Relaxed structures: Ba4LaO5

In Ba4LaO5, a fraction x of the La atoms was replaced by Y. Every composition used one cell of 20 atoms with 2 of these sites, and the atoms and the lattice relaxed.

Ba4LaO5 (I4), relaxed in PBEsol (VASP):
{"group": "I4", "cell": {"a": 8.533, "c": 5.398}, "sites": [["Ba", "8c", 0.1003, 0.3005, 0.0009], ["La", "2a", 0, 0, 0.4901], ["O", "2a", 0, 0, 0.0309], ["O", "8c", 0.0926, 0.2715, 0.5002]]}

Ba8LaYO10 (P4), relaxed in PBEsol (VASP):
{"group": "P4", "cell": {"a": 8.468, "c": 5.394}, "sites": [["Ba", "4d", 0.0992, 0.7009, 0.0005], ["Ba", "4d", 0.1984, 0.3955, 0.4994], ["La", "1b", 0.5, 0.5, 0.008], ["O", "1a", 0, 0, 0.9382], ["O", "1b", 0.5, 0.5, 0.4762], ["O", "4d", 0.0891, 0.7438, 0.4985], ["O", "4d", 0.2254, 0.408, 0.0002], ["Y", "1a", 0, 0, 0.5319]]}

Ba4YO5 (I4), relaxed in r2SCAN (VASP):
{"group": "I4", "cell": {"a": 8.475, "c": 5.466}, "sites": [["Ba", "8c", 0.1029, 0.3008, 0.999], ["O", "2a", 0, 0, 0.0617], ["O", "8c", 0.0881, 0.2582, 0.5004], ["Y", "2a", 0, 0, 0.466]]}

Ba4YO5 (I4), relaxed in PBEsol (VASP):
{"group": "I4", "cell": {"a": 8.392, "c": 5.403}, "sites": [["Ba", "8c", 0.1029, 0.3009, 0.9992], ["O", "2a", 0, 0, 0.0605], ["O", "8c", 0.0886, 0.2591, 0.5002], ["Y", "2a", 0, 0, 0.4672]]}
